Relaxed structures: Ta10Ge3Si3

A uniaxial stress strained Ta10Ge3Si3 along [001]. Positive strain is tensile. Indices refer to the conventional cell of the ordered crystal (Fmm2). On the tetragonal axes of the simpler crystal in which Si and Ge aren't told apart, [001] is of the type <110>. The atoms and the rest of the lattice relaxed, so that the only stress is the imposed one.

Ta10Ge3Si3 (Fmm2), relaxed in LAK (VASP):
{"group": "Fmm2", "cell": {"a": 5.202, "b": 14.285, "c": 14.337}, "sites": [["Ge", "4a", 0, 0, 0.8339], ["Ge", "8b", 0.25, 0.25, 0.2501], ["Si", "4a", 0, 0, 0.1658], ["Si", "8c", 0, 0.1653, 0.4996], ["Ta", "8c", 0, 0.101, 0.3246], ["Ta", "8c", 0, 0.1011, 0.6736], ["Ta", "8c", 0, 0.1762, 0.1001], ["Ta", "8c", 0, 0.1776, 0.9006], ["Ta", "8d", 0.2488, 0, 0.5016]]}

Ta10Ge3Si3 (Fmm2), +1% uniaxial strain along [001], relaxed in PBE (VASP):
{"group": "Fmm2", "cell": {"a": 5.162, "b": 14.187, "c": 14.432}, "sites": [["Ge", "4a", 0, 0, 0.1663], ["Ge", "8b", 0.25, 0.25, 0.25], ["Si", "4a", 0, 0, 0.8341], ["Si", "8c", 0, 0.1657, 0.5003], ["Ta", "8c", 0, 0.1005, 0.3273], ["Ta", "8c", 0, 0.1007, 0.6745], ["Ta", "8c", 0, 0.1765, 0.9003], ["Ta", "8c", 0, 0.1778, 0.0991], ["Ta", "8d", 0.2492, 0, 0.4983]]}

Ta10Ge3Si3 (Fmm2), +2% uniaxial strain along [001], relaxed in PBE (VASP):
{"group": "Fmm2", "cell": {"a": 5.15, "b": 14.147, "c": 14.575}, "sites": [["Ge", "4a", 0, 0, 0.1662], ["Ge", "8b", 0.25, 0.25, 0.25], ["Si", "4a", 0, 0, 0.8344], ["Si", "8c", 0, 0.1659, 0.5003], ["Ta", "8c", 0, 0.1004, 0.3279], ["Ta", "8c", 0, 0.1006, 0.6739], ["Ta", "8c", 0, 0.177, 0.9003], ["Ta", "8c", 0, 0.1782, 0.0991], ["Ta", "8d", 0.2494, 0, 0.4983]]}

Ta10Ge3Si3 (Fmm2), +3% uniaxial strain along [001], relaxed in PBE (VASP):
{"group": "Fmm2", "cell": {"a": 5.139, "b": 14.11, "c": 14.718}, "sites": [["Ge", "4a", 0, 0, 0.834], ["Ge", "8b", 0.25, 0.25, 0.25], ["Si", "4a", 0, 0, 0.1654], ["Si", "8c", 0, 0.1661, 0.4997], ["Ta", "8c", 0, 0.1004, 0.6715], ["Ta", "8c", 0, 0.1007, 0.3268], ["Ta", "8c", 0, 0.1774, 0.0998], ["Ta", "8c", 0, 0.1786, 0.9008], ["Ta", "8d", 0.2496, 0, 0.5017]]}

Ta10Ge3Si3 (Fmm2), +3% uniaxial strain along [001], relaxed in LAK (VASP):
{"group": "Fmm2", "cell": {"a": 5.166, "b": 14.171, "c": 14.768}, "sites": [["Ge", "4a", 0, 0, 0.1652], ["Ge", "8b", 0.25, 0.25, 0.25], ["Si", "4a", 0, 0, 0.8351], ["Si", "8c", 0, 0.1659, 0.5003], ["Ta", "8c", 0, 0.1006, 0.3282], ["Ta", "8c", 0, 0.1008, 0.6736], ["Ta", "8c", 0, 0.1776, 0.8997], ["Ta", "8c", 0, 0.179, 0.0998], ["Ta", "8d", 0.2496, 0, 0.4982]]}

Ta10Ge3Si3 (Fmm2), +3% uniaxial strain along [001], other dimensions held, relaxed in PBE (VASP):
{"group": "Fmm2", "cell": {"a": 5.174, "b": 14.228, "c": 14.718}, "sites": [["Ge", "4a", 0, 0, 0.166], ["Ge", "8b", 0.25, 0.25, 0.25], ["Si", "4a", 0, 0, 0.8346], ["Si", "8c", 0, 0.1659, 0.5003], ["Ta", "8c", 0, 0.1004, 0.3284], ["Ta", "8c", 0, 0.1007, 0.6734], ["Ta", "8c", 0, 0.177, 0.9003], ["Ta", "8c", 0, 0.1783, 0.0991], ["Ta", "8d", 0.2494, 0, 0.4982]]}
